Relaxed structures: Fe3Pt2Pd

Films of Fe3Pt2Pd with (001) faces were cut to different thicknesses. Each has the bulk's composition, and bare surfaces. Indices refer to the conventional cell of the ordered crystal (P2/m). On the tetragonal axes of the simpler crystal in which Pd and Pt aren't told apart, (001) is of the type {101}. The in-plane lattice was held at the bulk's, and all atoms relaxed.

The (001) surface of Fe3Pt2Pd (P2/m), 6.5 Å film, spin-polarized, relaxed in PBEsol (VASP):
6
Lattice="4.5772 0 0 0 2.6785 0 0 0 17.3872" pbc="T T F"
Fe 1.48 0 6.551
Pt 3.822 1.339 6.563
Fe 4.442 0 8.694
Pd 2.153 1.339 8.694
Fe 2.826 0 10.836
Pt 0.484 1.339 10.824

The (001) surface of Fe3Pt2Pd (P2/m), 13.0 Å film, spin-polarized, relaxed in PBEsol (VASP):
12
Lattice="4.5772 0 0 0 2.6785 0 0 0 23.9073" pbc="T T F"
Fe 1.471 0 6.544
Pt 3.807 1.339 6.568
Fe 4.414 0 8.696
Pd 2.125 1.339 8.685
Fe 2.868 0 10.868
Pt 0.577 1.339 10.852
Fe 1.303 0 13.039
Pt 3.594 1.339 13.055
Fe 4.334 0 15.211
Pd 2.047 1.339 15.223
Pt 0.365 1.339 17.339
Fe 2.701 0 17.364

The (001) surface of Fe3Pt2Pd (P2/m), 19.6 Å film, spin-polarized, relaxed in PBEsol (VASP):
18
Lattice="4.5772 0 0 0 2.6785 0 0 0 30.4274" pbc="T T F"
Fe 1.474 0 6.536
Pt 3.807 1.339 6.563
Fe 4.403 0 8.692
Pd 2.117 1.339 8.68
Pt 0.565 1.339 10.847
Fe 2.855 0 10.872
Fe 1.302 0 13.029
Pt 3.589 1.339 13.059
Fe 4.307 0 15.214
Pd 2.018 1.339 15.214
Fe 2.734 0 17.399
Pt 0.447 1.339 17.368
Fe 1.181 0 19.555
Pt 3.471 1.339 19.58
Fe 4.21 0 21.735
Pd 1.919 1.339 21.747
Fe 2.562 0 23.892
Pt 0.229 1.339 23.865
